Sr2TiBiSe6 (R-3)

This crystal was derived from Sr2TiBiO6 (R-3) by replacing O by Se.

Structure relaxed by r2SCAN in the program VASP. Also run on that structure: the hybrid HSE06 (VASP). Relaxed separately: PBEsol (VASP) and the machine-learned potential MACE-MPA-0.

Computing times, on virtual CPUs of a shared Intel Xeon server
Method | k-points | One run
r2SCAN (VASP) | 6×6×6 | not given
r2SCAN (GPAW) | 6×6×6 | 8.6 min on 8 CPUs
PBEsol (VASP) | 6×6×6 | not given
OFR2 (VASP) | 6×6×6 | not given
r2SCAN+rVV10 (VASP) | 6×6×6 | not given
HSE06 (VASP) | 6×6×6 | not given
N12-SX (VASP) | 6×6×6 | not given
MACE-MPA-0 | n/a | under 1 s on 1 CPU
One run is the wall time to compute the 10-atom cell from scratch, at fixed geometry with those k-points, plus any analysis of its bands, orbitals and charges, which differs between methods. HSE06 (VASP) takes its exact exchange from every second k-point along each axis. N12-SX (VASP) takes its exact exchange from every second k-point along each axis.

A machine-learned potential finds that this structure, once disturbed, distorts and gains at least 58 meV per atom. HSE06 tends to make a metal's bands too wide and its moments too large, so a GGA is often nearer to measurement. The density of states is a broadened average over interpolated bands, and can be 20% or more from the value at the Fermi level itself.

The crystal is trigonal (R-3). Its primitive cell in fractional coordinates:
a, b, c = 7.183, 7.183, 7.183 Å; α, β, γ = 63.68°, 63.68°, 63.68°
Se 0.2759 0.6345 0.8348
Se 0.7241 0.3655 0.1652
Se 0.8348 0.2759 0.6345
Se 0.1652 0.7241 0.3655
Se 0.6345 0.8348 0.2759
Se 0.3655 0.1652 0.7241
Ti 0.5 0.5 0.5
Sr 0.275 0.275 0.275
Sr 0.725 0.725 0.725
Bi 0 0 0

Method | Formation energy (eV/atom) | Volume per atom (Å³) | Density of states at E_F (states/eV per atom)
r2SCAN | −1.261 | 28.33 | 0.62
HSE06 | n/a | n/a | 0.49
PBEsol | −1.081 | 27.27 | 0.55
MACE-MPA-0 | −1.090 | 28.62 | n/a

It has no band gap in r2SCAN, and the states at the Fermi level are mainly Se p. It has none in HSE06 or N12-SX either.

At 0 K, MACE-MPA-0 finds it unstable, with imaginary vibration at the zone centre (down to 73i cm⁻¹).